Crystal record: Na2H2SSe (Pm)

Na2H2SSe was derived from Rb2H2SSe (Pm) by replacing Rb by Na.

Method
Structure relaxed by r2SCAN in our DFT code. Also run on that structure: the hybrid HSE06 (VASP). Relaxed separately: PBEsol (our DFT code) and the machine-learned potential SevenNet-l3i5.

Computing times, on virtual CPUs of a shared AMD EPYC server
Method | k-points | One run
r2SCAN (our DFT code) | 7×6×4 | 44 s on 1 CPU
PBEsol (our DFT code) | 7×6×4 | 20 s on 1 CPU
rSCAN (GPAW) | 7×6×4 | not given
rMGGAC (VASP) | 7×6×4 | not given
revPBE0 (VASP) | 4×3×3 | not given
HSE06 (VASP) | 4×3×3 | not given
SevenNet-l3i5 | n/a | under 1 s on 1 CPU
One run is the wall time to compute the 6-atom cell from scratch, at fixed geometry with those k-points, plus any analysis of its bands, orbitals and charges, which differs between methods.

The formation energy's elemental references include the S8 molecule.

Structure
The crystal is monoclinic (Pm). Its primitive cell in POSCAR format:
Na2H2SSe
1.0
4.0121 0 0.0561
0 4.55 0
-1.1543 0 5.9698
H S Se Na
2 1 1 2
Direct
0.6675 0 0.3567
0.7668 0.5 0.1506
0.4708 0.5 0.0065
0.9931 0 0.5114
0.0011 0 0.0017
0.4844 0.5 0.5321

Properties
Property | Method and value
Band gap (eV) | r2SCAN gives 3.54, HSE06 gives 3.97, PBEsol gives 2.69
Formation energy (eV/atom) | r2SCAN gives −0.761, PBEsol gives −0.642, SevenNet-l3i5 gives −0.613
Volume per atom (Å³) | r2SCAN gives 18.21, PBEsol gives 17.75, SevenNet-l3i5 gives 19.29
Mean static permittivity | r2SCAN gives 7.9, PBEsol gives 8.6
Bulk modulus (GPa) | PBEsol gives 21, SevenNet-l3i5 gives 15
Harmonic-mean electron mass (m_e) | r2SCAN gives 0.335, PBEsol gives 0.296
Harmonic-mean hole mass (m_e) | PBEsol gives 0.66

In r2SCAN the gap is direct; the valence edge is mainly Se p and S p.

Stability
At 0 K, r2SCAN finds no imaginary vibration at the zone centre, though SevenNet-l3i5 finds it unstable, with imaginary vibration in a supercell of 48 atoms (down to 55i cm⁻¹).